Relaxed structures: W2S3Se

One point defect at a time was put into W2S3Se: S-on-Se antisite; W-on-Se antisite; F interstitial. The perfect cell has 24 atoms. Its lattice was held, and the atoms relaxed.

A neutral S-on-Se antisite in W2S3Se (P3m1), 24-atom cell, relaxed in rev-vdW-DF2 (VASP):
{"group": "P3m1", "cell": {"a": 6.404, "c": 12.578}, "sites": [["S", "1a", 0, 0, 0.6185], ["S", "1a", 0, 0, 0.8686], ["S", "1c", "2/3", "1/3", 0.1279], ["S", "1c", "2/3", "1/3", 0.3769], ["S", "3d", 0.0004, 0.5002, 0.6208], ["S", "3d", 0.1664, 0.3329, 0.1277], ["S", "3d", 0.1668, 0.3335, 0.3769], ["Se", "3d", 0.0001, 0.5, 0.882], ["W", "1a", 0, 0, 0.2524], ["W", "1c", "2/3", "1/3", 0.7441], ["W", "3d", 0.0001, 0.5001, 0.2522], ["W", "3d", 0.1653, 0.3307, 0.7442]]}

A neutral F interstitial in W2S3Se (P3m1), 24-atom cell, relaxed in rev-vdW-DF2 (VASP):
25
Lattice="6.404 0 0 -3.202 5.546 0 0 0 12.5781" pbc="T T T"
S 1.609 0.97 1.627
S 4.803 0.977 1.62
S -0.002 3.746 1.62
S 3.191 3.754 1.634
W 0.001 1.899 3.185
W 3.2 1.902 3.19
W -1.604 4.672 3.19
W 1.595 4.675 3.184
S 4.798 0.973 4.746
S -0.001 3.753 4.746
S 1.601 0.975 4.755
S 3.194 3.752 4.759
S -0.177 2.001 7.418
S 3.179 1.946 7.734
S -1.653 4.668 7.734
S 1.494 4.734 7.824
W 1.265 1.169 9.032
W 5.004 1.087 9.335
W 0.003 3.517 9.335
W 3.156 3.774 9.286
F 2.773 0.298 9.995
Se 1.602 4.671 11.071
Se 0.243 1.758 11.211
Se 3.539 2.186 11.281
Se -1.681 4.237 11.281
